Relaxed structures: CdMg3O4

In CdMg3O4, every Cd atom was replaced by Cu, Ge or Sn. Each began in the structure of CdMg3O4, and the atoms and the lattice relaxed within its symmetry.

CuMg3O4 (R-3m), spin-polarized, unstable to distortion according to a learned potential, relaxed in PBEsol (Quantum ESPRESSO):
{"group": "R-3m", "cell": {"a": 2.988, "c": 29.092}, "sites": [["Cu", "3b", 0, 0, 0.5], ["Mg", "3a", 0, 0, 0], ["Mg", "6c", 0, 0, 0.2496], ["O", "6c", 0, 0, 0.1242], ["O", "6c", 0, 0, 0.3751]]}

GeMg3O4 (R-3m), unstable to distortion according to a learned potential, relaxed in PBEsol (Quantum ESPRESSO):
{"group": "R-3m", "cell": {"a": 3.041, "c": 30.789}, "sites": [["Ge", "3b", 0, 0, 0.5], ["Mg", "3a", 0, 0, 0], ["Mg", "6c", 0, 0, 0.2548], ["O", "6c", 0, 0, 0.1161], ["O", "6c", 0, 0, 0.3726]]}

SnMg3O4 (R-3m), unstable to distortion according to a learned potential, relaxed in r2SCAN (VASP):
{"group": "R-3m", "cell": {"a": 3.058, "c": 31.863}, "sites": [["Mg", "3a", 0, 0, 0], ["Mg", "6c", 0, 0, 0.258], ["O", "6c", 0, 0, 0.111], ["O", "6c", 0, 0, 0.3709], ["Sn", "3b", 0, 0, 0.5]]}

SnMg3O4 (R-3m), unstable to distortion according to a learned potential, relaxed in PBEsol (Quantum ESPRESSO):
{"group": "R-3m", "cell": {"a": 3.073, "c": 31.827}, "sites": [["Mg", "3a", 0, 0, 0], ["Mg", "6c", 0, 0, 0.2576], ["O", "6c", 0, 0, 0.1116], ["O", "6c", 0, 0, 0.3711], ["Sn", "3b", 0, 0, 0.5]]}

CuMg3O4 (R-3m), held on the lattice of CdMg3O4, spin-polarized, relaxed in r2SCAN (VASP):
{"group": "R-3m", "cell": {"a": 3.049, "c": 30.453}, "sites": [["Cu", "3b", 0, 0, 0.5], ["Mg", "3a", 0, 0, 0], ["Mg", "6c", 0, 0, 0.25], ["O", "6c", 0, 0, 0.1236], ["O", "6c", 0, 0, 0.3749]]}

CuMg3O4 (R-3m), held on the lattice of CdMg3O4, spin-polarized, relaxed in PBEsol (Quantum ESPRESSO):
{"group": "R-3m", "cell": {"a": 3.055, "c": 30.459}, "sites": [["Cu", "3b", 0, 0, 0.5], ["Mg", "3a", 0, 0, 0], ["Mg", "6c", 0, 0, 0.2497], ["O", "6c", 0, 0, 0.1242], ["O", "6c", 0, 0, 0.3751]]}
